Cubic HfRhCuAl from first principles

This crystal was derived from HfIrCuAl (F-43m) by replacing Ir by Rh.

How was it computed?
Structure relaxed by r2SCAN in our DFT code. Relaxed separately: the hybrid HSE06 (our DFT code).

Computing times, on virtual CPUs of a shared AMD EPYC server
Method | k-points | One run
r2SCAN (our DFT code) | 10×10×10 | 26 s on 1 CPU
MS0 (VASP) | 10×10×10 | not given
r2SCAN+SOC (our DFT code) | 10×10×10 | 48 s on 1 CPU
HSE06 (our DFT code) | 8×8×8 | 33 s on 4 CPUs
HISS (our DFT code) | 8×8×8 | 39 s on 4 CPUs
RPA@r2SCAN (VASP) | n/a | not given
One run is the wall time to compute the 4-atom cell from scratch, at fixed geometry with those k-points, plus any analysis of its bands, orbitals and charges, which differs between methods. The RPA's time for a cell covers about twenty starts of its program, on the primitive cell and several k-meshes, which count as one run.

The plasma energy is the unscreened one, from the bands' slopes on the Fermi surface, which was sampled on a fine grid of its own, and not on the k-mesh. It is not the plasmon's energy, which is shifted by transitions between bands. Among metals that have been measured, Drude fits to optical data mostly come within 10% of such values for simple and noble metals. They are up to about 40% lower for transition metals and their compounds, and lower still for strongly correlated ones. Spin-orbit coupling can matter with Hf: in tests on metals with 5d elements, it lowered the plasma energy by 5% typically and 17% at most. The resistivity is only the part that phonons cause in a perfect, ordered crystal, by the Boltzmann equation with harmonic phonons and no thermal expansion. In tests, half of 74 compounds measured 1.1 to 2 times r2SCAN's value, or 1.2 to 2.1 times PBEsol's, in part from their defects. A quarter measured more, carbides often several times as much, and a few about a third less than was computed. Spin-orbit coupling is left out, and can matter with Hf: in tests with Ta, W, Re, Ir and Pt, leaving it out put the resistivity 4 to 36% low. With a mean free path under about 3 nm a real metal's resistivity begins to saturate. That is left out, and may be why PBEsol puts titanium's and vanadium's about 25% high. Vanadium's is 60% high in r2SCAN, which makes its coupling too strong. HSE06 tends to make a metal's bands too wide and its moments too large, so a GGA is often nearer to measurement.

Where are the atoms?
The crystal is cubic (F-43m). Its primitive cell in extended XYZ format, in Å:
4
Lattice="0 3.1173 3.1173 3.1173 0 3.1173 3.1173 3.1173 0" pbc="T T T"
Al 3.117 3.117 3.117
Cu 1.559 1.559 1.559
Hf 0 0 0
Rh 4.676 4.676 4.676

What does the calculation predict?
Formation energy (eV/atom): r2SCAN gives −0.678, HSE06 gives −0.739
Volume per atom (Å³): r2SCAN gives 15.15, HSE06 gives 15.24
Resistivity from phonons at 300 K (mean over directions), in μΩ cm: r2SCAN gives 43.7
Drude plasma energy (mean over directions), in eV: r2SCAN gives 4.55

It has no band gap in r2SCAN. It has none in HSE06 or HISS either.

What is known of its stability?
At 0 K, r2SCAN finds no imaginary vibration in a supercell of 256 atoms. The RPA's numerical error is about 5 meV per atom in a crystal with a clear gap and 15 in one without, or at times three times that, so it doesn't resolve smaller differences. In RPA@r2SCAN (VASP), at the r2SCAN geometry, this crystal's formation energy from the elements is −0.620 eV/atom.